Relaxed structures: TiSn3Se8

A uniaxial stress strained TiSn3Se8 along [100]. Positive strain is tensile. Indices refer to the conventional cell of the ordered crystal (P2/m). On the hexagonal axes of the simpler crystal in which Ti and Sn aren't told apart, [100] is of the type <10-10>. The atoms and the rest of the lattice relaxed, so that the only stress is the imposed one.

TiSn3Se8 (P2/m), relaxed in rev-vdW-DF2 (CP2K):
{"group": "P2/m", "cell": {"a": 6.751, "b": 3.84, "c": 11.884, "beta": 90.11}, "sites": [["Se", "2m", 0.3322, 0, 0.8634], ["Se", "2m", 0.3528, 0, 0.3751], ["Se", "2n", 0.1679, 0.5, 0.1369], ["Se", "2n", 0.1919, 0.5, 0.6293], ["Sn", "1a", 0, 0, 0], ["Sn", "1c", 0, 0, 0.5], ["Sn", "1e", 0.5, 0.5, 0], ["Ti", "1h", 0.5, 0.5, 0.5]]}

TiSn3Se8 (P2/m), +1.2% uniaxial strain along [100], relaxed in r2SCAN+D3(BJ) (our DFT code):
{"group": "P2/m", "cell": {"a": 6.665, "b": 3.753, "c": 12.174, "beta": 90.36}, "sites": [["Se", "2m", 0.3312, 0, 0.8701], ["Se", "2m", 0.3478, 0, 0.379], ["Se", "2n", 0.1692, 0.5, 0.13], ["Se", "2n", 0.1812, 0.5, 0.6242], ["Sn", "1a", 0, 0, 0], ["Sn", "1c", 0, 0, 0.5], ["Sn", "1e", 0.5, 0.5, 0], ["Ti", "1h", 0.5, 0.5, 0.5]]}

TiSn3Se8 (P2/m), +1.2% uniaxial strain along [100], relaxed in rVV10 (our DFT code):
{"group": "P2/m", "cell": {"a": 6.87, "b": 3.85, "c": 11.822, "beta": 90.02}, "sites": [["Se", "2m", 0.3323, 0, 0.1369], ["Se", "2m", 0.3519, 0, 0.6252], ["Se", "2n", 0.1676, 0.5, 0.8628], ["Se", "2n", 0.1904, 0.5, 0.3705], ["Sn", "1a", 0, 0, 0], ["Sn", "1c", 0, 0, 0.5], ["Sn", "1e", 0.5, 0.5, 0], ["Ti", "1h", 0.5, 0.5, 0.5]]}

TiSn3Se8 (P2/m), +1.2% uniaxial strain along [100], relaxed in HSE06+D3(BJ) (our DFT code):
{"group": "P2/m", "cell": {"a": 6.567, "b": 3.705, "c": 11.75, "beta": 90.45}, "sites": [["Se", "2m", 0.3306, 0, 0.866], ["Se", "2m", 0.3486, 0, 0.3743], ["Se", "2n", 0.1698, 0.5, 0.1341], ["Se", "2n", 0.1796, 0.5, 0.6285], ["Sn", "1a", 0, 0, 0], ["Sn", "1c", 0, 0, 0.5], ["Sn", "1e", 0.5, 0.5, 0], ["Ti", "1h", 0.5, 0.5, 0.5]]}

TiSn3Se8 (P2/m), +1.2% uniaxial strain along [100], relaxed in rev-vdW-DF2 (CP2K):
{"group": "P2/m", "cell": {"a": 6.832, "b": 3.832, "c": 11.816, "beta": 90.11}, "sites": [["Se", "2m", 0.3325, 0, 0.1369], ["Se", "2m", 0.3535, 0, 0.6249], ["Se", "2n", 0.1675, 0.5, 0.8628], ["Se", "2n", 0.1916, 0.5, 0.3707], ["Sn", "1a", 0, 0, 0], ["Sn", "1c", 0, 0, 0.5], ["Sn", "1e", 0.5, 0.5, 0], ["Ti", "1h", 0.5, 0.5, 0.5]]}

TiSn3Se8 (P2/m), +2.4% uniaxial strain along [100], relaxed in r2SCAN+D3(BJ) (our DFT code):
{"group": "P2/m", "cell": {"a": 6.744, "b": 3.745, "c": 12.101, "beta": 90.2}, "sites": [["Se", "2m", 0.3316, 0, 0.8699], ["Se", "2m", 0.3479, 0, 0.379], ["Se", "2n", 0.1687, 0.5, 0.1303], ["Se", "2n", 0.1816, 0.5, 0.6242], ["Sn", "1a", 0, 0, 0], ["Sn", "1c", 0, 0, 0.5], ["Sn", "1e", 0.5, 0.5, 0], ["Ti", "1h", 0.5, 0.5, 0.5]]}

TiSn3Se8 (P2/m), +2.4% uniaxial strain along [100], relaxed in rVV10 (our DFT code):
{"group": "P2/m", "cell": {"a": 6.951, "b": 3.842, "c": 11.754, "beta": 90.12}, "sites": [["Se", "2m", 0.3324, 0, 0.1372], ["Se", "2m", 0.3521, 0, 0.6252], ["Se", "2n", 0.1673, 0.5, 0.8625], ["Se", "2n", 0.1904, 0.5, 0.3705], ["Sn", "1a", 0, 0, 0], ["Sn", "1c", 0, 0, 0.5], ["Sn", "1e", 0.5, 0.5, 0], ["Ti", "1h", 0.5, 0.5, 0.5]]}

TiSn3Se8 (P2/m), +2.4% uniaxial strain along [100], relaxed in HSE06+D3(BJ) (our DFT code):
{"group": "P2/m", "cell": {"a": 6.644, "b": 3.698, "c": 11.683, "beta": 90.27}, "sites": [["Se", "2m", 0.3309, 0, 0.8658], ["Se", "2m", 0.3487, 0, 0.3744], ["Se", "2n", 0.1694, 0.5, 0.1343], ["Se", "2n", 0.1798, 0.5, 0.6285], ["Sn", "1a", 0, 0, 0], ["Sn", "1c", 0, 0, 0.5], ["Sn", "1e", 0.5, 0.5, 0], ["Ti", "1h", 0.5, 0.5, 0.5]]}

TiSn3Se8 (P2/m), +2.4% uniaxial strain along [100], relaxed in rev-vdW-DF2 (CP2K):
{"group": "P2/m", "cell": {"a": 6.913, "b": 3.825, "c": 11.744, "beta": 90.27}, "sites": [["Se", "2m", 0.3327, 0, 0.1372], ["Se", "2m", 0.354, 0, 0.625], ["Se", "2n", 0.1672, 0.5, 0.8624], ["Se", "2n", 0.1916, 0.5, 0.3707], ["Sn", "1a", 0, 0, 0], ["Sn", "1c", 0, 0, 0.5], ["Sn", "1e", 0.5, 0.5, 0], ["Ti", "1h", 0.5, 0.5, 0.5]]}

TiSn3Se8 (P2/m), +3.6% uniaxial strain along [100], relaxed in r2SCAN+D3(BJ) (our DFT code):
{"group": "P2/m", "cell": {"a": 6.823, "b": 3.738, "c": 12.029, "beta": 90.07}, "sites": [["Se", "2m", 0.3321, 0, 0.8697], ["Se", "2m", 0.348, 0, 0.3789], ["Se", "2n", 0.1682, 0.5, 0.1306], ["Se", "2n", 0.1822, 0.5, 0.6242], ["Sn", "1a", 0, 0, 0], ["Sn", "1c", 0, 0, 0.5], ["Sn", "1e", 0.5, 0.5, 0], ["Ti", "1h", 0.5, 0.5, 0.5]]}

TiSn3Se8 (P2/m), +3.6% uniaxial strain along [100], relaxed in rVV10 (our DFT code):
{"group": "P2/m", "cell": {"a": 7.032, "b": 3.836, "c": 11.682, "beta": 90.18}, "sites": [["Se", "2m", 0.3325, 0, 0.1375], ["Se", "2m", 0.3524, 0, 0.6252], ["Se", "2n", 0.1671, 0.5, 0.8621], ["Se", "2n", 0.1907, 0.5, 0.3704], ["Sn", "1a", 0, 0, 0], ["Sn", "1c", 0, 0, 0.5], ["Sn", "1e", 0.5, 0.5, 0], ["Ti", "1h", 0.5, 0.5, 0.5]]}

TiSn3Se8 (P2/m), +3.6% uniaxial strain along [100], relaxed in HSE06+D3(BJ) (our DFT code):
{"group": "P2/m", "cell": {"a": 6.722, "b": 3.692, "c": 11.613, "beta": 90.13}, "sites": [["Se", "2m", 0.3312, 0, 0.8657], ["Se", "2m", 0.3486, 0, 0.3744], ["Se", "2n", 0.1691, 0.5, 0.1346], ["Se", "2n", 0.1802, 0.5, 0.6285], ["Sn", "1a", 0, 0, 0], ["Sn", "1c", 0, 0, 0.5], ["Sn", "1e", 0.5, 0.5, 0], ["Ti", "1h", 0.5, 0.5, 0.5]]}

TiSn3Se8 (P2/m), +3.6% uniaxial strain along [100], relaxed in rev-vdW-DF2 (CP2K):
{"group": "P2/m", "cell": {"a": 6.994, "b": 3.82, "c": 11.664, "beta": 90.38}, "sites": [["Se", "2m", 0.3328, 0, 0.1376], ["Se", "2m", 0.3545, 0, 0.6251], ["Se", "2n", 0.1668, 0.5, 0.8619], ["Se", "2n", 0.1919, 0.5, 0.3706], ["Sn", "1a", 0, 0, 0], ["Sn", "1c", 0, 0, 0.5], ["Sn", "1e", 0.5, 0.5, 0], ["Ti", "1h", 0.5, 0.5, 0.5]]}

TiSn3Se8 (P2/m), +3.6% uniaxial strain along [100], other dimensions held, relaxed in r2SCAN+D3(BJ) (our DFT code):
{"group": "P2/m", "cell": {"a": 6.823, "b": 3.761, "c": 12.241, "beta": 90.58}, "sites": [["Se", "2m", 0.3308, 0, 0.8719], ["Se", "2m", 0.347, 0, 0.3811], ["Se", "2n", 0.1696, 0.5, 0.1282], ["Se", "2n", 0.1827, 0.5, 0.622], ["Sn", "1a", 0, 0, 0], ["Sn", "1c", 0, 0, 0.5], ["Sn", "1e", 0.5, 0.5, 0], ["Ti", "1h", 0.5, 0.5, 0.5]]}

TiSn3Se8 (P2/m), +3.6% uniaxial strain along [100], other dimensions held, relaxed in rVV10 (our DFT code):
{"group": "P2/m", "cell": {"a": 7.033, "b": 3.859, "c": 11.886, "beta": 90.17}, "sites": [["Se", "2m", 0.3319, 0, 0.8647], ["Se", "2m", 0.3517, 0, 0.3768], ["Se", "2n", 0.1679, 0.5, 0.1356], ["Se", "2n", 0.1918, 0.5, 0.6274], ["Sn", "1a", 0, 0, 0], ["Sn", "1c", 0, 0, 0.5], ["Sn", "1e", 0.5, 0.5, 0], ["Ti", "1h", 0.5, 0.5, 0.5]]}

TiSn3Se8 (P2/m), +3.6% uniaxial strain along [100], other dimensions held, relaxed in HSE06+D3(BJ) (our DFT code):
{"group": "P2/m", "cell": {"a": 6.723, "b": 3.714, "c": 11.814, "beta": 90.69}, "sites": [["Se", "2m", 0.33, 0, 0.8678], ["Se", "2m", 0.3476, 0, 0.3765], ["Se", "2n", 0.1704, 0.5, 0.1322], ["Se", "2n", 0.1808, 0.5, 0.6264], ["Sn", "1a", 0, 0, 0], ["Sn", "1c", 0, 0, 0.5], ["Sn", "1e", 0.5, 0.5, 0], ["Ti", "1h", 0.5, 0.5, 0.5]]}

TiSn3Se8 (P2/m), +3.6% uniaxial strain along [100], other dimensions held, relaxed in rev-vdW-DF2 (CP2K):
{"group": "P2/m", "cell": {"a": 6.994, "b": 3.84, "c": 11.884, "beta": 90.12}, "sites": [["Se", "2m", 0.3318, 0, 0.8648], ["Se", "2m", 0.3533, 0, 0.377], ["Se", "2n", 0.168, 0.5, 0.1356], ["Se", "2n", 0.1934, 0.5, 0.6271], ["Sn", "1a", 0, 0, 0], ["Sn", "1c", 0, 0, 0.5], ["Sn", "1e", 0.5, 0.5, 0], ["Ti", "1h", 0.5, 0.5, 0.5]]}
